Relaxed structures: LaCo2AsN

In LaCo2AsN, a fraction x of the Co atoms was replaced by Fe. Every composition used one cell of 10 atoms with 4 of these sites, and the atoms and the lattice relaxed.

LaCo2AsN (Cmcm), spin-polarized, relaxed in PBEsol (VASP):
{"group": "Cmcm", "cell": {"a": 3.745, "b": 10.902, "c": 6.842}, "sites": [["As", "4c", 0, 0.2712, 0.25], ["Co", "8f", 0, 0.164, 0.5533], ["La", "4c", 0, 0.4551, 0.75], ["N", "4a", 0, 0, 0]]}

LaFeCoAsN (Cmc21), spin-polarized, relaxed in r2SCAN (VASP) (doubtful):
{"group": "Cmc2_1", "cell": {"a": 3.771, "b": 11.212, "c": 7.116}, "sites": [["As", "4a", 0, 0.267, 0.2531], ["Co", "4a", 0, 0.1732, 0.9456], ["Fe", "4a", 0, 0.1656, 0.5566], ["La", "4a", 0, 0.4596, 0.7455], ["N", "4a", 0, 0.0001, 0.4992]]}

LaFe2AsN (Cmcm), relaxed in PBEsol (VASP):
{"group": "Cmcm", "cell": {"a": 3.826, "b": 10.7, "c": 6.828}, "sites": [["As", "4c", 0, 0.2734, 0.25], ["Fe", "8f", 0, 0.1604, 0.555], ["La", "4c", 0, 0.4484, 0.75], ["N", "4a", 0, 0, 0]]}
